Orthorhombic InB6N4As3 from first principles

InB6N4As3 was derived from InB6N4P3 (Imm2; itself made from BN by substitution) by replacing P by As.

r2SCAN: meta-GGA DFT (VASP), gave the structure
PET-OMat-S: machine-learned potential, relaxed for itself

Computing times, on virtual CPUs of a shared AMD EPYC server
Method | k-points | One run
r2SCAN (VASP) | 11×11×11 | 3.1 min on 12 CPUs
PET-OMat-S | n/a | under 1 s on 1 CPU
One run is the wall time to compute the 14-atom cell from scratch, at fixed geometry with those k-points, plus any analysis of its bands, orbitals and charges, which differs between methods.

The density of states is a broadened average over interpolated bands, and can be 20% or more from the value at the Fermi level itself.

The crystal is orthorhombic (Imm2). Its primitive cell in extended XYZ format, in Å:
14
Lattice="0 -3.0505 0 -3.0446 0 0 1.5223 -1.5253 -15.5169" pbc="T T T"
B 0 -3.051 -0.029
B -1.522 -1.525 -1.687
B 0 -3.051 -4.24
B 0 -3.051 -8.819
B -1.522 -1.525 -11.355
B 0 -3.05 -13.887
N -1.522 -3.05 -0.833
N -1.522 -3.051 -5.041
N 0 -1.525 -8.029
N -1.522 -3.05 -14.734
As 0 -1.525 -2.963
As -1.522 -3.051 -10.108
As 0 -1.525 -12.607
In -1.522 -1.525 -6.528

At 0 K, PET-OMat-S finds no imaginary vibration in a supercell of 56 atoms. In r2SCAN it is unstable against its elements.

Formation energy (eV/atom): r2SCAN gives 0.028, PET-OMat-S gives 0.092
Volume per atom (Å³): r2SCAN gives 10.29, PET-OMat-S gives 10.38
Bulk modulus (GPa): PET-OMat-S gives 181
Density of states within 0.4 eV of E_F (states/eV per atom): r2SCAN gives 0.05

It has no band gap in r2SCAN.